Relaxed structures: SnGe

In SnGe, one Ge atom in 18 was replaced by P, As or Sb. All runs used one cell of 36 atoms, in which the atoms and the lattice relaxed.

P substituting for Ge in SnGe (P63mc), 1 in 18, relaxed in r2SCAN:
{"group": "R3m", "cell": {"a": 12.968, "c": 21.308}, "sites": [["Ge", "3a", 0, 0, 0.5346], ["Ge", "3a", 0, 0, 0.8686], ["Ge", "9b", 0.2209, 0.1104, 0.3671], ["Ge", "9b", 0.2215, 0.1107, 0.7014], ["Ge", "9b", 0.2218, 0.4435, 0.703], ["Ge", "18c", 0.0013, 0.3342, 0.2009], ["P", "3a", 0, 0, 0.2012], ["Sn", "3a", 0, 0, 0.0774], ["Sn", "3a", 0, 0, 0.4099], ["Sn", "3a", 0, 0, 0.7438], ["Sn", "9b", 0.2213, 0.1106, 0.2419], ["Sn", "9b", 0.2214, 0.1107, 0.9109], ["Sn", "9b", 0.2215, 0.1108, 0.5766], ["Sn", "18c", 0.0007, 0.3325, 0.4094]]}

P substituting for Ge in SnGe (P63mc), 1 in 18, relaxed in PBEsol:
{"group": "R3m", "cell": {"a": 12.935, "c": 21.236}, "sites": [["Ge", "3a", 0, 0, 0.2014], ["Ge", "3a", 0, 0, 0.5353], ["Ge", "9b", 0.2207, 0.1104, 0.0336], ["Ge", "9b", 0.2214, 0.1107, 0.368], ["Ge", "9b", 0.2217, 0.4434, 0.37], ["Ge", "18c", 0.0014, 0.3344, 0.8676], ["P", "3a", 0, 0, 0.8679], ["Sn", "3a", 0, 0, 0.0766], ["Sn", "3a", 0, 0, 0.4105], ["Sn", "3a", 0, 0, 0.7443], ["Sn", "9b", 0.221, 0.1105, 0.9082], ["Sn", "9b", 0.2212, 0.1106, 0.5778], ["Sn", "9b", 0.2215, 0.1107, 0.2433], ["Sn", "18c", 0.0008, 0.3324, 0.076]]}

As substituting for Ge in SnGe (P63mc), 1 in 18, relaxed in r2SCAN:
{"group": "R3m", "cell": {"a": 12.991, "c": 21.356}, "sites": [["As", "3a", 0, 0, 0.2013], ["Ge", "3a", 0, 0, 0.5345], ["Ge", "3a", 0, 0, 0.8684], ["Ge", "9b", 0.2214, 0.4428, 0.702], ["Ge", "9b", 0.2216, 0.1108, 0.7014], ["Ge", "9b", 0.2219, 0.111, 0.368], ["Ge", "18c", 0.0001, 0.332, 0.5343], ["Sn", "3a", 0, 0, 0.074], ["Sn", "3a", 0, 0, 0.4096], ["Sn", "3a", 0, 0, 0.7436], ["Sn", "9b", 0.2199, 0.4398, 0.91], ["Sn", "9b", 0.2215, 0.1108, 0.5768], ["Sn", "9b", 0.2219, 0.1109, 0.9103], ["Sn", "18c", 0.0002, 0.3342, 0.0763]]}

As substituting for Ge in SnGe (P63mc), 1 in 18, relaxed in PBEsol:
{"group": "R3m", "cell": {"a": 12.959, "c": 21.284}, "sites": [["As", "3a", 0, 0, 0.868], ["Ge", "3a", 0, 0, 0.2012], ["Ge", "3a", 0, 0, 0.5351], ["Ge", "9b", 0.2213, 0.4427, 0.3689], ["Ge", "9b", 0.2215, 0.1108, 0.3682], ["Ge", "9b", 0.2218, 0.1109, 0.0346], ["Ge", "18c", 0.0003, 0.3319, 0.2009], ["Sn", "3a", 0, 0, 0.0763], ["Sn", "3a", 0, 0, 0.4103], ["Sn", "3a", 0, 0, 0.7408], ["Sn", "9b", 0.2199, 0.4397, 0.5765], ["Sn", "9b", 0.2214, 0.1107, 0.2434], ["Sn", "9b", 0.2217, 0.1108, 0.5771], ["Sn", "18c", 0.0004, 0.3344, 0.7428]]}

Sb substituting for Ge in SnGe (P63mc), 1 in 18, relaxed in r2SCAN:
{"group": "R3m", "cell": {"a": 13.039, "c": 21.448}, "sites": [["Ge", "3a", 0, 0, 0.5344], ["Ge", "3a", 0, 0, 0.868], ["Ge", "9b", 0.2206, 0.4412, 0.7002], ["Ge", "9b", 0.2217, 0.4435, 0.0364], ["Ge", "9b", 0.2218, 0.1109, 0.7016], ["Ge", "18c", 0.0011, 0.3315, 0.5342], ["Sb", "3a", 0, 0, 0.2012], ["Sn", "3a", 0, 0, 0.0679], ["Sn", "3a", 0, 0, 0.4095], ["Sn", "3a", 0, 0, 0.7434], ["Sn", "9b", 0.2146, 0.4293, 0.9126], ["Sn", "9b", 0.2214, 0.1107, 0.5771], ["Sn", "9b", 0.2221, 0.4442, 0.5757], ["Sn", "18c", 0, 0.3327, 0.7432]]}

Sb substituting for Ge in SnGe (P63mc), 1 in 18, relaxed in PBEsol:
{"group": "R3m", "cell": {"a": 13.007, "c": 21.367}, "sites": [["Ge", "3a", 0, 0, 0.201], ["Ge", "3a", 0, 0, 0.5349], ["Ge", "9b", 0.2205, 0.4411, 0.367], ["Ge", "9b", 0.2217, 0.1109, 0.3684], ["Ge", "9b", 0.2218, 0.4435, 0.7031], ["Ge", "18c", 0.0011, 0.3313, 0.2009], ["Sb", "3a", 0, 0, 0.8679], ["Sn", "3a", 0, 0, 0.076], ["Sn", "3a", 0, 0, 0.4102], ["Sn", "3a", 0, 0, 0.7344], ["Sn", "9b", 0.2146, 0.4292, 0.5791], ["Sn", "9b", 0.2212, 0.1106, 0.2438], ["Sn", "9b", 0.2221, 0.4443, 0.2424], ["Sn", "18c", 0.0007, 0.334, 0.0765]]}
